Relaxed structures: C

Biaxial strain was applied to pure C in the (001) plane. Positive strain is tensile. The atoms and the rest of the lattice relaxed, so that the only stress is the imposed one.

C (Fd-3m), -1.5% biaxial strain in the (001) plane, relaxed in PBEsol:
{"group": "I4_1/amd", "origin": 2, "cell": {"a": 2.475, "c": 3.568}, "sites": [["C", "4b", 0, 0.25, 0.375]]}

C (Fd-3m), +1.5% biaxial strain in the (001) plane, relaxed in PBEsol:
{"group": "I4_1/amd", "origin": 2, "cell": {"a": 2.551, "c": 3.54}, "sites": [["C", "4b", 0, 0.25, 0.375]]}

C (Fd-3m), +3% biaxial strain in the (001) plane, relaxed in PBEsol:
{"group": "I4_1/amd", "origin": 2, "cell": {"a": 2.588, "c": 3.527}, "sites": [["C", "4b", 0, 0.25, 0.375]]}

C (Fd-3m), +3% biaxial strain in the (001) plane, other dimensions held, relaxed in PBEsol:
{"group": "I4_1/amd", "origin": 2, "cell": {"a": 2.588, "c": 3.554}, "sites": [["C", "4b", 0, 0.25, 0.375]]}
